Relaxed structures: Sr2CaAl

In Sr2CaAl, every Sr atom was replaced by Ba or La. Each began in the structure of Sr2CaAl, and the atoms and the lattice relaxed within its symmetry.

Sr2CaAl (P4mm), relaxed in PBEsol+D3(BJ) (GPAW):
{"group": "P4mm", "cell": {"a": 3.819, "c": 9.78}, "sites": [["Al", "1b", 0.5, 0.5, 0.8002], ["Ca", "1a", 0, 0, 0.6321], ["Sr", "1a", 0, 0, 0.0032], ["Sr", "1b", 0.5, 0.5, 0.3329]]}

Sr2CaAl (P4mm), relaxed in r2SCAN (our DFT code):
{"group": "P4mm", "cell": {"a": 3.952, "c": 10.239}, "sites": [["Al", "1b", 0.5, 0.5, 0.7996], ["Ca", "1a", 0, 0, 0.6374], ["Sr", "1a", 0, 0, 0.9972], ["Sr", "1b", 0.5, 0.5, 0.3342]]}

Sr2CaAl (P4mm), relaxed in OFR2 (VASP):
{"group": "P4mm", "cell": {"a": 3.921, "c": 10.08}, "sites": [["Al", "1b", 0.5, 0.5, 0.8004], ["Ca", "1a", 0, 0, 0.6355], ["Sr", "1a", 0, 0, 0.999], ["Sr", "1b", 0.5, 0.5, 0.3334]]}

Sr2CaAl (P4mm), relaxed in HSE06 (our DFT code):
{"group": "P4mm", "cell": {"a": 3.988, "c": 10.116}, "sites": [["Al", "1b", 0.5, 0.5, 0.7986], ["Ca", "1a", 0, 0, 0.6381], ["Sr", "1a", 0, 0, 0.9966], ["Sr", "1b", 0.5, 0.5, 0.3352]]}

Sr2CaAl (P4mm), relaxed in vdW-DF-C09 (SIESTA):
{"group": "P4mm", "cell": {"a": 3.867, "c": 9.828}, "sites": [["Al", "1b", 0.5, 0.5, 0.7995], ["Ca", "1a", 0, 0, 0.629], ["Sr", "1a", 0, 0, 0.0063], ["Sr", "1b", 0.5, 0.5, 0.3336]]}

Ba2CaAl (P4mm), relaxed in PBEsol+D3(BJ) (GPAW):
{"group": "P4mm", "cell": {"a": 3.934, "c": 9.697}, "sites": [["Al", "1b", 0.5, 0.5, 0.7881], ["Ba", "1a", 0, 0, 0.9996], ["Ba", "1b", 0.5, 0.5, 0.3442], ["Ca", "1a", 0, 0, 0.6365]]}

Ba2CaAl (P4mm), relaxed in r2SCAN (our DFT code):
{"group": "P4mm", "cell": {"a": 4.056, "c": 10.752}, "sites": [["Al", "1b", 0.5, 0.5, 0.7855], ["Ba", "1a", 0, 0, 0.9879], ["Ba", "1b", 0.5, 0.5, 0.3502], ["Ca", "1a", 0, 0, 0.6448]]}

Ba2CaAl (P4mm), relaxed in OFR2 (VASP):
{"group": "P4mm", "cell": {"a": 4.009, "c": 10.479}, "sites": [["Al", "1b", 0.5, 0.5, 0.7878], ["Ba", "1a", 0, 0, 0.9909], ["Ba", "1b", 0.5, 0.5, 0.3474], ["Ca", "1a", 0, 0, 0.6423]]}

Ba2CaAl (P4mm), relaxed in HSE06 (our DFT code):
{"group": "P4mm", "cell": {"a": 4.094, "c": 10.702}, "sites": [["Al", "1b", 0.5, 0.5, 0.785], ["Ba", "1a", 0, 0, 0.9888], ["Ba", "1b", 0.5, 0.5, 0.3511], ["Ca", "1a", 0, 0, 0.6436]]}

Ba2CaAl (P4mm), relaxed in vdW-DF-C09 (SIESTA):
{"group": "P4mm", "cell": {"a": 3.954, "c": 9.775}, "sites": [["Al", "1b", 0.5, 0.5, 0.7897], ["Ba", "1a", 0, 0, 0.0032], ["Ba", "1b", 0.5, 0.5, 0.3423], ["Ca", "1a", 0, 0, 0.6332]]}

La2CaAl (P4mm), unstable to distortion according to a learned potential, relaxed in r2SCAN (our DFT code):
{"group": "P4mm", "cell": {"a": 3.64, "c": 10.01}, "sites": [["Al", "1b", 0.5, 0.5, 0.8172], ["Ca", "1a", 0, 0, 0.6211], ["La", "1a", 0, 0, 0.0173], ["La", "1b", 0.5, 0.5, 0.3128]]}

La2CaAl (P4mm), unstable to distortion according to a learned potential, relaxed in HSE06 (our DFT code):
{"group": "P4mm", "cell": {"a": 3.66, "c": 10.04}, "sites": [["Al", "1b", 0.5, 0.5, 0.8182], ["Ca", "1a", 0, 0, 0.6212], ["La", "1a", 0, 0, 0.0169], ["La", "1b", 0.5, 0.5, 0.3121]]}

La2CaAl (P4mm), unstable to distortion according to a learned potential, relaxed in vdW-DF-C09 (SIESTA):
{"group": "P4mm", "cell": {"a": 3.645, "c": 9.326}, "sites": [["Al", "1b", 0.5, 0.5, 0.8154], ["Ca", "1a", 0, 0, 0.6128], ["La", "1a", 0, 0, 0.0289], ["La", "1b", 0.5, 0.5, 0.3113]]}

Ba2CaAl (P4mm), held on the lattice of Sr2CaAl, relaxed in PBEsol (our DFT code):
{"group": "P4mm", "cell": {"a": 3.885, "c": 9.991}, "sites": [["Al", "1b", 0.5, 0.5, 0.7907], ["Ba", "1a", 0, 0, 0.9979], ["Ba", "1b", 0.5, 0.5, 0.3423], ["Ca", "1a", 0, 0, 0.6375]]}

Ba2CaAl (P4mm), held on the lattice of Sr2CaAl, relaxed in r2SCAN (our DFT code):
{"group": "P4mm", "cell": {"a": 3.952, "c": 10.239}, "sites": [["Al", "1b", 0.5, 0.5, 0.7862], ["Ba", "1a", 0, 0, 0.9935], ["Ba", "1b", 0.5, 0.5, 0.3473], ["Ca", "1a", 0, 0, 0.6413]]}

Ba2CaAl (P4mm), held on the lattice of Sr2CaAl, relaxed in HSE06 (our DFT code):
{"group": "P4mm", "cell": {"a": 3.988, "c": 10.114}, "sites": [["Al", "1b", 0.5, 0.5, 0.7842], ["Ba", "1a", 0, 0, 0.996], ["Ba", "1b", 0.5, 0.5, 0.3491], ["Ca", "1a", 0, 0, 0.6391]]}

Ba2CaAl (P4mm), held on the lattice of Sr2CaAl, relaxed in vdW-DF-C09 (SIESTA):
{"group": "P4mm", "cell": {"a": 3.861, "c": 9.856}, "sites": [["Al", "1b", 0.5, 0.5, 0.7914], ["Ba", "1a", 0, 0, 0.005], ["Ba", "1b", 0.5, 0.5, 0.3404], ["Ca", "1a", 0, 0, 0.6315]]}
